Relaxed structures: Mo2SSeTe2

In a sheet of Mo2SSeTe2, one Se atom in 6 was replaced by Cl or Bi. All runs used one cell of 36 atoms, in which the atoms and the in-plane lattice relaxed.

A sheet of Mo2SSeTe2, relaxed in r2SCAN:
36
Lattice="11.6974 0 0 -5.8487 10.1912 0 0 0 16.8872" pbc="T T F"
Te 3.894 0 6.551
Te 9.742 0 6.551
Te 3.894 3.397 6.551
Te 9.742 3.397 6.551
Te -1.955 6.794 6.551
Te 3.894 6.794 6.551
Se 0.978 1.699 6.88
Se 6.827 1.699 6.88
Se 0.978 5.096 6.88
Se 6.827 5.096 6.88
Se -4.871 8.493 6.88
Se 0.978 8.493 6.88
Mo 5.823 0 8.466
Mo 11.672 0 8.466
Mo 2.947 1.699 8.462
Mo 8.796 1.699 8.462
Mo -0.026 3.397 8.466
Mo 5.823 3.397 8.466
Mo -2.902 5.096 8.462
Mo 2.947 5.096 8.462
Mo -0.026 6.794 8.466
Mo 5.823 6.794 8.466
Mo -2.902 8.493 8.462
Mo 2.947 8.493 8.462
S 3.898 0 9.899
S 9.747 0 9.899
S -1.951 3.397 9.899
S 3.898 3.397 9.899
S -1.951 6.794 9.899
S 3.898 6.794 9.899
Te 0.976 1.699 10.352
Te 6.825 1.699 10.352
Te 0.976 5.096 10.352
Te 6.825 5.096 10.352
Te -4.873 8.493 10.352
Te 0.976 8.493 10.352

A sheet of Mo2SSeTe2, relaxed in PBEsol:
36
Lattice="11.4919 0 0 -5.7459 10.0274 0 0 0 16.8872" pbc="T T F"
Te 3.823 0 6.548
Te 9.569 0 6.548
Te 3.823 3.342 6.548
Te 9.569 3.342 6.548
Te -1.923 6.685 6.548
Te 3.823 6.685 6.548
Se 0.962 1.671 6.862
Se 6.708 1.671 6.862
Se 0.962 5.014 6.862
Se 6.708 5.014 6.862
Se -4.784 8.356 6.862
Se 0.962 8.356 6.862
Mo 5.723 0 8.462
Mo 11.469 0 8.462
Mo 2.894 1.671 8.469
Mo 8.64 1.671 8.469
Mo -0.023 3.342 8.462
Mo 5.723 3.342 8.462
Mo -2.852 5.014 8.469
Mo 2.894 5.014 8.469
Mo -0.023 6.685 8.462
Mo 5.723 6.685 8.462
Mo -2.852 8.356 8.469
Mo 2.894 8.356 8.469
S 3.83 0 9.914
S 9.576 0 9.914
S -1.916 3.342 9.914
S 3.83 3.342 9.914
S -1.916 6.685 9.914
S 3.83 6.685 9.914
Te 0.957 1.671 10.356
Te 6.703 1.671 10.356
Te 0.957 5.014 10.356
Te 6.703 5.014 10.356
Te -4.789 8.356 10.356
Te 0.957 8.356 10.356

Cl substituting for Se in a sheet of Mo2SSeTe2, 1 in 6, relaxed in r2SCAN:
36
Lattice="11.735 0 0 -5.8675 10.2042 0 0 0 16.8872" pbc="T T F"
Te 3.911 3.404 6.542
Te 9.769 3.405 6.542
Te -1.967 6.81 6.548
Te 3.901 6.796 6.548
Te -1.957 10.202 6.542
Te 3.902 10.201 6.542
Se 6.863 1.701 6.895
Se 0.978 5.095 6.89
Se 6.847 5.106 6.885
Se -4.889 8.511 6.89
Se 0.979 8.5 6.885
Cl 0.988 1.701 7.015
Mo 5.828 0.001 8.458
Mo 2.995 1.701 8.463
Mo 8.856 1.701 8.463
Mo -0.059 3.412 8.472
Mo 5.828 3.4 8.458
Mo -2.901 5.101 8.453
Mo 2.963 5.089 8.461
Mo -0.038 6.796 8.458
Mo 5.829 6.809 8.458
Mo -2.904 8.517 8.461
Mo 2.966 8.505 8.453
Mo 5.808 10.193 8.472
S 3.918 0.009 9.899
S -1.958 3.413 9.902
S 3.918 3.393 9.899
S -1.961 6.806 9.887
S 3.907 6.8 9.887
S 3.909 10.193 9.902
Te 0.986 1.701 10.345
Te 6.859 1.701 10.334
Te 0.973 5.098 10.341
Te 6.848 5.103 10.334
Te 0.981 8.503 10.334
Te 6.84 8.507 10.341

Cl substituting for Se in a sheet of Mo2SSeTe2, 1 in 6, relaxed in PBEsol:
36
Lattice="11.4896 0 0 -5.7448 10.0017 0 0 0 16.8872" pbc="T T F"
Te 3.825 3.339 6.532
Te 9.565 3.34 6.518
Te -1.925 6.672 6.535
Te 3.82 6.664 6.535
Te -1.92 9.996 6.532
Te 3.82 9.996 6.518
Se 6.726 1.667 6.872
Se 0.959 4.996 6.86
Se 6.706 5.001 6.86
Se -4.786 8.339 6.86
Se 0.961 8.334 6.86
Cl 0.964 1.667 7.003
Mo 5.703 0.004 8.455
Mo 2.92 1.667 8.467
Mo 8.682 1.667 8.47
Mo -0.061 3.341 8.463
Mo 5.703 3.33 8.455
Mo -2.837 4.993 8.46
Mo 2.898 4.989 8.469
Mo -0.035 6.659 8.454
Mo 5.709 6.676 8.454
Mo -2.847 8.347 8.469
Mo 2.908 8.343 8.46
Mo 5.684 9.995 8.463
S 3.833 0.012 9.925
S -1.914 3.343 9.932
S 3.833 3.322 9.925
S -1.918 6.667 9.91
S 3.827 6.668 9.91
S 3.831 9.992 9.932
Te 6.721 1.667 10.345
Te 6.708 4.998 10.347
Te 0.963 8.338 10.347
Te 0.959 1.667 10.361
Te 0.951 4.994 10.351
Te 6.696 8.341 10.351

Bi substituting for Se in a sheet of Mo2SSeTe2, 1 in 6, spin-polarized, relaxed in r2SCAN:
36
Lattice="11.7351 0 0 -5.8675 10.1814 0 0 0 16.8872" pbc="T T F"
Bi 0.988 1.697 6.393
Te 3.933 3.399 6.546
Te -1.934 10.176 6.546
Te 9.753 0.004 6.556
Te 9.753 3.39 6.556
Te -1.959 6.784 6.569
Te 3.909 6.791 6.569
Se 6.853 1.697 6.913
Se 0.977 5.067 6.91
Se 6.849 5.101 6.896
Se -4.891 8.508 6.91
Se 0.982 8.475 6.896
Mo 11.667 0.032 8.491
Mo 2.99 1.697 8.458
Mo 8.836 1.697 8.487
Mo -0.068 3.362 8.491
Mo 5.846 3.404 8.487
Mo -2.918 5.09 8.48
Mo 2.971 5.073 8.468
Mo -0.026 6.783 8.483
Mo 5.842 6.792 8.483
Mo -2.897 8.502 8.468
Mo 2.95 8.486 8.48
Mo -0.022 10.171 8.487
S 3.916 0 9.91
S 3.916 3.394 9.91
S 9.764 3.399 9.928
S -1.96 6.796 9.903
S 3.908 6.779 9.903
S 3.896 10.176 9.928
Te 1.001 1.697 10.328
Te 6.848 1.697 10.367
Te 0.979 5.072 10.357
Te 6.845 5.101 10.372
Te -4.888 8.503 10.357
Te 0.977 8.474 10.372

Bi substituting for Se in a sheet of Mo2SSeTe2, 1 in 6, spin-polarized, relaxed in PBEsol:
36
Lattice="11.5324 0 0 -5.7662 9.9965 0 0 0 16.8872" pbc="T T F"
Bi 0.969 1.666 6.371
Te 3.867 3.333 6.543
Te -1.899 9.995 6.543
Te 9.58 3.334 6.552
Te -1.925 6.661 6.561
Te 3.841 6.668 6.561
Te 3.814 9.995 6.552
Se 6.736 1.666 6.897
Se 0.96 4.976 6.887
Se 6.731 5.008 6.878
Se 0.964 8.321 6.878
Se -4.807 8.352 6.887
Mo 11.475 0.034 8.478
Mo 2.933 1.666 8.468
Mo 8.68 1.666 8.496
Mo -0.058 3.299 8.478
Mo 5.749 3.343 8.487
Mo -2.869 5.003 8.488
Mo 2.915 4.982 8.474
Mo -0.026 6.66 8.48
Mo 5.74 6.668 8.48
Mo -2.851 8.347 8.474
Mo 2.897 8.326 8.488
Mo -0.017 9.986 8.487
S 3.846 0.002 9.925
S 3.846 3.331 9.925
S 9.601 3.338 9.936
S -1.927 6.676 9.922
S 3.839 6.653 9.922
S 3.835 9.991 9.936
Te 0.983 1.666 10.342
Te 6.732 1.666 10.378
Te 0.961 4.979 10.36
Te 6.728 5.009 10.382
Te -4.806 8.35 10.36
Te 0.961 8.32 10.382
